Relaxed structures: Sr2MoO4

A uniaxial stress strained Sr2MoO4 along [001]. Positive strain is tensile. The atoms and the rest of the lattice relaxed, so that the only stress is the imposed one.

Sr2MoO4 (I4/mmm), -1% uniaxial strain along [001], relaxed in r2SCAN (VASP):
{"group": "I4/mmm", "cell": {"a": 3.907, "c": 12.834}, "sites": [["Mo", "2a", 0, 0, 0], ["O", "4c", 0, 0.5, 0], ["O", "4e", 0, 0, 0.1636], ["Sr", "4e", 0, 0, 0.3514]]}

Sr2MoO4 (I4/mmm), -1% uniaxial strain along [001], relaxed in PBEsol (VASP):
{"group": "I4/mmm", "cell": {"a": 3.888, "c": 12.718}, "sites": [["Mo", "2a", 0, 0, 0], ["O", "4c", 0, 0.5, 0], ["O", "4e", 0, 0, 0.1639], ["Sr", "4e", 0, 0, 0.3515]]}

Sr2MoO4 (I4/mmm), +1% uniaxial strain along [001], relaxed in r2SCAN (VASP):
{"group": "I4/mmm", "cell": {"a": 3.89, "c": 13.093}, "sites": [["Mo", "2a", 0, 0, 0], ["O", "4c", 0, 0.5, 0], ["O", "4e", 0, 0, 0.1626], ["Sr", "4e", 0, 0, 0.3505]]}

Sr2MoO4 (I4/mmm), +1% uniaxial strain along [001], relaxed in PBEsol (VASP):
{"group": "I4/mmm", "cell": {"a": 3.871, "c": 12.975}, "sites": [["Mo", "2a", 0, 0, 0], ["O", "4c", 0, 0.5, 0], ["O", "4e", 0, 0, 0.1629], ["Sr", "4e", 0, 0, 0.3506]]}

Sr2MoO4 (I4/mmm), +2% uniaxial strain along [001], relaxed in r2SCAN (VASP):
{"group": "I4/mmm", "cell": {"a": 3.882, "c": 13.223}, "sites": [["Mo", "2a", 0, 0, 0], ["O", "4c", 0, 0.5, 0], ["O", "4e", 0, 0, 0.1621], ["Sr", "4e", 0, 0, 0.3502]]}

Sr2MoO4 (I4/mmm), +2% uniaxial strain along [001], relaxed in PBEsol (VASP):
{"group": "I4/mmm", "cell": {"a": 3.864, "c": 13.103}, "sites": [["Mo", "2a", 0, 0, 0], ["O", "4c", 0, 0.5, 0], ["O", "4e", 0, 0, 0.1624], ["Sr", "4e", 0, 0, 0.3503]]}

Sr2MoO4 (I4/mmm), +2% uniaxial strain along [001], other dimensions held, relaxed in r2SCAN (VASP):
{"group": "I4/mmm", "cell": {"a": 3.898, "c": 13.223}, "sites": [["Mo", "2a", 0, 0, 0], ["O", "4c", 0, 0.5, 0], ["O", "4e", 0, 0, 0.162], ["Sr", "4e", 0, 0, 0.3504]]}

Sr2MoO4 (I4/mmm), +2% uniaxial strain along [001], other dimensions held, relaxed in PBEsol (VASP):
{"group": "I4/mmm", "cell": {"a": 3.879, "c": 13.103}, "sites": [["Mo", "2a", 0, 0, 0], ["O", "4c", 0, 0.5, 0], ["O", "4e", 0, 0, 0.1623], ["Sr", "4e", 0, 0, 0.3504]]}
